Tetragonal VCo2Pt from first principles

The starting structure is a calculated one from the Alexandria database (agm001229992).

How was it computed?
We optimised the atoms and lattice with plane-wave r2SCAN in our DFT code, keeping the symmetry. For comparison we relaxed it with PBEsol (our DFT code) and the machine-learned potential SevenNet-l3i5.

Computing times, on virtual CPUs of a shared AMD EPYC server
Method | k-points | One run
r2SCAN (our DFT code) | 11×11×11 | 68 s on 1 CPU
PBEsol (our DFT code) | 11×11×11 | 62 s on 1 CPU
r2SCAN+rVV10 (our DFT code) | 11×11×11 | 38 s on 1 CPU
SevenNet-l3i5 | n/a | under 1 s on 1 CPU
PBEsol+DMFT (w2dynamics) | 14×14×14 | not given
One run is the wall time to compute the 4-atom cell from scratch, at fixed geometry with those k-points, plus any analysis of its bands, orbitals and charges, which differs between methods. DMFT's k-points and times are for primitive cells, which can have fewer atoms, and one run covers its bands and all the iterations of its loop.

r2SCAN tends to overstate a metal's moments. The density of states is a broadened average over interpolated bands, and can be 20% or more from the value at the Fermi level itself. The spins were started parallel, and another order may lie lower.

Where are the atoms?
{"space_group": "P4/mmm (No. 123)", "abc_angstrom": [3.683, 3.683, 3.661], "angles": [90, 90, 90], "sites": [["V", "1a", 0, 0, 0], ["Co", "2e", 0, 0.5, 0.5], ["Pt", "1c", 0.5, 0.5, 0]]}

What does the calculation predict?
Property | Method and value
Formation energy (eV/atom) | PBEsol gives −0.326, SevenNet-l3i5 gives −0.288
Spin moment per atom (μB) | PBEsol gives 0.19
Volume per atom (Å³) | PBEsol gives 11.84, SevenNet-l3i5 gives 12.39
Bulk modulus (GPa) | PBEsol gives 261, SevenNet-l3i5 gives 250
Density of states at E_F (states/eV per atom) | PBEsol gives 0.63
Shear modulus (GPa) | PBEsol gives 163, SevenNet-l3i5 gives 97

Local-orbital PBEsol in the program CP2K has no result, as it didn't converge within the allowed steps. The hybrid HSE06 in our DFT code has no result, as its electronic state failed the program's own checks. Dynamical mean-field theory (PBEsol+DMFT in w2dynamics; U = 7.3 eV and J = 0.88 eV on Co d; U = 4.9 eV and J = 0.64 eV on V d) describes the paramagnet at 600 K. Such results depend on U and J. The paramagnet is a Fermi liquid. It has a mass enhancement of 1.6 and no large unscreened d moment.

What is known of its stability?
At 0 K, r2SCAN finds no imaginary vibration at the zone centre, though SevenNet-l3i5 finds it unstable, with imaginary vibration at the zone centre (down to 70i cm⁻¹).